Computed properties of Ta5Nb4 (I4/mmm)

Ta5Nb4 was built from Ta5W4 (I4/mmm) by replacing W by Nb.

VASP relaxed the cell in r2SCAN, with PBE PAW potentials (Nb_sv, Ta_pv), a 450 eV cutoff, Gaussian smearing of 0.1 eV. A copy was also relaxed with PBEsol (GPAW) and the machine-learned potential PET-OMat-S.

Computing times, on virtual CPUs of a shared Intel Xeon server
Method | k-points | One run
r2SCAN (VASP) | 9×9×9 | not given
r2SCAN (GPAW) | 9×9×9 | 14 min on 8 CPUs
PBEsol (GPAW) | 9×9×9 | 5.1 min on 8 CPUs
OFR2 (VASP) | 9×9×9 | not given
PET-OMat-S | n/a | under 1 s on 1 CPU
PBEsol+DMFT (w2dynamics) | 12×12×12 | not given
One run is the wall time to compute the 9-atom cell from scratch, at fixed geometry with those k-points, plus any analysis of its bands, orbitals and charges, which differs between methods. DMFT's k-points and times are for primitive cells, which can have fewer atoms, and one run covers its bands and all the iterations of its loop.

The density of states is a broadened average over interpolated bands, and can be 20% or more from the value at the Fermi level itself.

data_Ta5Nb4
_symmetry_space_group_name_H-M 'I4/mmm'
_symmetry_Int_Tables_number 139
_cell_length_a 9.915
_cell_length_b 9.915
_cell_length_c 3.304
_cell_angle_alpha 90
_cell_angle_beta 90
_cell_angle_gamma 90
loop_
_atom_site_label
_atom_site_fract_x
_atom_site_fract_y
_atom_site_fract_z
Ta1 0 0 0
Ta2 0 0.3328 0
Nb1 0.3319 0.3319 0

At 0 K, PET-OMat-S finds no imaginary vibration in a supercell of 36 atoms.

Property | Method and value
Formation energy (eV/atom) | r2SCAN gives 0.000, PBEsol gives −0.003, PET-OMat-S gives 0.002
Volume per atom (Å³) | r2SCAN gives 18.04, PBEsol gives 17.59, PET-OMat-S gives 18.27
Bulk modulus (GPa) | PET-OMat-S gives 178
Density of states at E_F (states/eV per atom) | r2SCAN gives 1.33, PBEsol gives 1.35

It has no band gap in r2SCAN, and the states at the Fermi level are mainly Ta d and Nb d. Dynamical mean-field theory (PBEsol+DMFT in w2dynamics; U = 3 eV and J = 0.48 eV on Nb d) describes the paramagnet at 600 K. Such results depend on U and J. The paramagnet is a Fermi liquid. It has a mass enhancement of 1.1 and no large unscreened d moment.